Relaxed structures: GaAlP2

Films of GaAlP2 with (001) faces were cut to different thicknesses. Each has the bulk's composition, and bare surfaces. Indices refer to the conventional cell of the ordered crystal (P2/m). On the hexagonal axes of the simpler crystal in which Al and Ga aren't told apart, (001) is of the type {0001}. The in-plane lattice was held at the bulk's, and all atoms relaxed.

GaAlP2 (P2/m), relaxed in HSE06:
{"group": "P2/m", "cell": {"a": 6.679, "b": 3.858, "c": 6.843, "beta": 108.97}, "sites": [["Al", "2m", 0.4339, 0, 0.3009], ["Ga", "2n", 0.0643, 0.5, 0.693], ["P", "2m", 0.0568, 0, 0.1706], ["P", "2n", 0.4431, 0.5, 0.8297]]}

GaAlP2 (P2/m), relaxed in r2SCAN+D3(BJ)-ATM:
{"group": "P2/m", "cell": {"a": 6.649, "b": 3.84, "c": 6.812, "beta": 108.97}, "sites": [["Al", "2m", 0.434, 0, 0.3011], ["Ga", "2n", 0.064, 0.5, 0.692], ["P", "2m", 0.0568, 0, 0.1717], ["P", "2n", 0.4424, 0.5, 0.8286]]}

The (001) surface of GaAlP2 (P2/m), 6.5 Å film, relaxed in HSE06:
8
Lattice="6.6759 0 0 0 3.8614 0 0 0 16.9741" pbc="T T F"
P 4.563 0 4.734
Ga 5.689 1.931 5.237
Al 2.348 0 5.352
P 1.223 1.931 5.84
P 1.008 1.931 11.135
Al 6.559 0 11.622
Ga 3.218 1.931 11.738
P 4.343 0 12.24

The (001) surface of GaAlP2 (P2/m), 6.5 Å film, relaxed in PBEsol:
8
Lattice="6.6498 0 0 0 3.8435 0 0 0 16.9741" pbc="T T F"
P 4.554 0 4.682
Ga 5.67 1.922 5.228
Al 2.342 0 5.345
P 1.214 1.922 5.886
P 1.008 1.922 11.088
Al 6.53 0 11.629
Ga 3.202 1.922 11.746
P 4.318 0 12.292

The (001) surface of GaAlP2 (P2/m), 6.5 Å film, relaxed in r2SCAN:
8
Lattice="6.6752 0 0 0 3.855 0 0 0 16.9741" pbc="T T F"
P 4.567 0 4.78
Ga 5.686 1.928 5.263
Al 2.345 0 5.365
P 1.218 1.928 5.834
P 1.012 1.928 11.14
Al 6.561 0 11.609
Ga 3.219 1.928 11.711
P 4.339 0 12.194

The (001) surface of GaAlP2 (P2/m), 19.4 Å film, relaxed in HSE06:
24
Lattice="6.6759 0 0 0 3.8614 0 0 0 29.8789" pbc="T T F"
P 5.314 0 5.869
Ga 6.446 1.931 6.478
Al 3.498 0 7.428
P 1.993 1.931 7.373
P 1.232 1.931 9.479
P 4.365 0 9.61
Al 0.002 0 10.251
Ga 3.369 1.931 10.606
Al 0.01 0 12.919
Ga 3.34 1.931 13.029
P 2.228 0 13.842
P 5.576 1.931 13.83
P 2.233 0 16.036
P 5.561 1.931 16.049
Ga 1.121 1.931 16.85
Al 4.451 0 16.96
Ga 1.093 1.931 19.273
Al 4.459 0 19.628
P 0.097 0 20.269
P 3.23 1.931 20.4
Al 0.964 0 22.45
P 2.468 1.931 22.506
Ga 4.692 1.931 23.401
P 5.823 0 24.01

The (001) surface of GaAlP2 (P2/m), 19.4 Å film, relaxed in PBEsol:
24
Lattice="6.6498 0 0 0 3.8435 0 0 0 29.8789" pbc="T T F"
P 5.314 0 5.901
Ga 6.427 1.922 6.547
P 2.005 1.922 7.388
Al 3.5 0 7.454
P 1.239 1.922 9.498
P 4.348 0 9.641
Al 0.008 0 10.258
Ga 3.359 1.922 10.632
Al 0.013 0 12.915
Ga 3.329 1.922 13.036
P 2.223 0 13.839
P 5.554 1.922 13.825
P 2.221 0 16.04
P 5.54 1.922 16.054
Ga 1.115 1.922 16.843
Al 4.431 0 16.964
Ga 1.085 1.922 19.246
Al 4.436 0 19.621
P 0.096 0 20.237
P 3.205 1.922 20.381
Al 0.944 0 22.425
P 2.439 1.922 22.491
Ga 4.667 1.922 23.332
P 5.78 0 23.978

The (001) surface of GaAlP2 (P2/m), 19.4 Å film, relaxed in r2SCAN:
24
Lattice="6.6752 0 0 0 3.855 0 0 0 29.8789" pbc="T T F"
P 5.338 0 5.898
Ga 6.463 1.928 6.498
Al 3.51 0 7.441
P 2.008 1.928 7.375
P 1.235 1.928 9.49
P 4.366 0 9.629
Al 0.004 0 10.255
Ga 3.367 1.928 10.619
Al 0.013 0 12.921
Ga 3.341 1.928 13.028
P 2.231 0 13.839
P 5.573 1.928 13.824
P 2.23 0 16.04
P 5.563 1.928 16.055
Ga 1.12 1.928 16.851
Al 4.448 0 16.958
Ga 1.094 1.928 19.26
Al 4.457 0 19.624
P 0.095 0 20.25
P 3.226 1.928 20.389
Al 0.951 0 22.438
P 2.453 1.928 22.504
Ga 4.674 1.928 23.381
P 5.798 0 23.981

The (001) surface of GaAlP2 (P2/m), 19.4 Å film, relaxed in r2SCAN+D3(BJ)-ATM:
24
Lattice="6.649 0 0 0 3.8401 0 0 0 29.8789" pbc="T T F"
P 5.312 0 5.916
Ga 6.433 1.92 6.524
P 1.997 1.92 7.397
Al 3.493 0 7.46
P 1.227 1.92 9.507
P 4.348 0 9.644
Al 0.002 0 10.271
Ga 3.353 1.92 10.632
Al 0.012 0 12.924
Ga 3.327 1.92 13.033
P 2.222 0 13.841
P 5.551 1.92 13.827
P 2.222 0 16.038
P 5.541 1.92 16.052
Ga 1.116 1.92 16.846
Al 4.431 0 16.954
Ga 1.091 1.92 19.247
Al 4.442 0 19.608
P 0.096 0 20.235
P 3.217 1.92 20.372
Al 0.95 0 22.419
P 2.447 1.92 22.482
Ga 4.66 1.92 23.355
P 5.781 0 23.963
